Relaxed structures: Ta2GaAl

Biaxial strain was applied to Ta2GaAl in the (001) plane. Positive strain is tensile. Indices refer to the conventional cell of the ordered crystal (Pmmm). On the tetragonal axes of the simpler crystal in which Al and Ga aren't told apart, (001) is of the type {100}. The atoms and the rest of the lattice relaxed, so that the only stress is the imposed one.

Ta2GaAl (Pmmm), -0.75% biaxial strain in the (001) plane, relaxed in PBEsol (GPAW):
{"group": "Pmmm", "cell": {"a": 2.788, "b": 4.102, "c": 5.632}, "sites": [["Al", "1c", 0, 0, 0.5], ["Ga", "1a", 0, 0, 0], ["Ta", "2t", 0.5, 0.5, 0.2513]]}

Ta2GaAl (Pmmm), -1.5% biaxial strain in the (001) plane, relaxed in PBEsol (GPAW):
{"group": "Pmmm", "cell": {"a": 2.767, "b": 4.071, "c": 5.655}, "sites": [["Al", "1c", 0, 0, 0.5], ["Ga", "1a", 0, 0, 0], ["Ta", "2t", 0.5, 0.5, 0.2513]]}

Ta2GaAl (Pmmm), -2.25% biaxial strain in the (001) plane, relaxed in PBEsol (GPAW):
{"group": "Pmmm", "cell": {"a": 2.746, "b": 4.04, "c": 5.68}, "sites": [["Al", "1c", 0, 0, 0.5], ["Ga", "1a", 0, 0, 0], ["Ta", "2t", 0.5, 0.5, 0.2513]]}

Ta2GaAl (Pmmm), -2.25% biaxial strain in the (001) plane, other dimensions held, relaxed in PBEsol (GPAW):
{"group": "Pmmm", "cell": {"a": 2.746, "b": 4.04, "c": 5.613}, "sites": [["Al", "1c", 0, 0, 0.5], ["Ga", "1a", 0, 0, 0], ["Ta", "2t", 0.5, 0.5, 0.2513]]}
